HgBi2TiO6 (P4mm)

HgBi2TiO6 was derived from ZnBi2TiO6 (P4mm) by replacing Zn by Hg.

Structure relaxed by PBE+D3(BJ) in the program VASP. Also run on that structure: the hybrid HSE06 (VASP).

Computing times, on virtual CPUs of a shared server
Method | k-points | One run
PBE+D3(BJ) (VASP) | 6×6×6 | 2.3 min on 2 CPUs
HSE06 (VASP) | 3×3×3 | 10 min on 2 CPUs
One run is the wall time to compute the 10-atom cell from scratch, at fixed geometry with those k-points, plus any analysis of its bands, orbitals and charges, which differs between methods.

A machine-learned potential finds that this structure, once disturbed, distorts and gains at least 38 meV per atom. The HSE06 k-mesh misses a band edge, which was reached by a step of 0.38 eV along the PBE+D3(BJ) bands. Spin-orbit coupling is left out of the properties listed below, though the crystal holds Bi and Hg.

The crystal is tetragonal (P4mm). Its primitive cell in POSCAR format:
HgBi2TiO6
1.0
5.3429 0 0
0 5.3429 0
0 0 5.347
O Ti Hg Bi
6 1 1 2
Direct
0.2635 0.2635 0.2535
0.2635 0.7365 0.2535
0 0 0.8843
0.5 0.5 0.732
0.7365 0.7365 0.2535
0.7365 0.2635 0.2535
0.5 0.5 0.4004
0 0 0.4986
0 0.5 0.0118
0.5 0 0.0118

Ti has 5 O at 1.77 to 1.95 Å; Hg has 5 O at 2.06 to 2.38 Å; Bi has 4 O at 2.29 Å.

Property | PBE+D3(BJ) | HSE06
Band gap (eV) | 1.89 | 2.97
Formation energy (eV/atom) | −1.575 | n/a
Volume per atom (Å³) | 15.26 | n/a
Harmonic-mean electron mass (m_e) | 0.618 | n/a
Harmonic-mean hole mass (m_e) | 1.04 | n/a

In PBE+D3(BJ) the gap is indirect; the valence edge is mainly O p; the conduction edge is mainly Bi p and O p.